Relaxed structures: In2NCl

In a sheet of In2NCl, every In atom was replaced by Al or Ga. Each began in the structure of In2NCl, and the atoms and the in-plane lattice relaxed within its symmetry.

A sheet of In2NCl, relaxed in PBE (VASP):
8
Lattice="11.0499 0 0 0 3.6337 0 0 0 18.8959" pbc="T T F"
Cl 1.74 1.817 6.583
In 1.522 0 8.407
N 3.404 0 9.305
In 9.909 0 9.302
In 4.384 1.817 9.594
N 8.929 1.817 9.591
In 7.047 1.817 10.489
Cl 7.265 0 12.313

A sheet of Al2NCl, relaxed in PBE (VASP):
8
Lattice="9.4321 0 0 0 3.2026 0 0 0 18.1878" pbc="T T F"
Cl 1.403 1.601 6.209
Al 1.338 0 7.881
N 2.95 0 8.728
Al 8.458 0 9.053
Al 3.741 1.601 9.134
N 7.666 1.601 9.459
Al 6.054 1.601 10.307
Cl 6.119 0 11.978

A sheet of Ga2NCl, relaxed in PBE (VASP):
8
Lattice="9.5792 0 0 0 3.2853 0 0 0 18.0223" pbc="T T F"
Cl 1.405 1.643 6.216
Ga 1.312 0 7.929
N 3.011 0 8.735
Ga 8.641 0 8.924
Ga 3.851 1.643 9.098
N 7.801 1.643 9.288
Ga 6.101 1.643 10.093
Cl 6.195 0 11.807
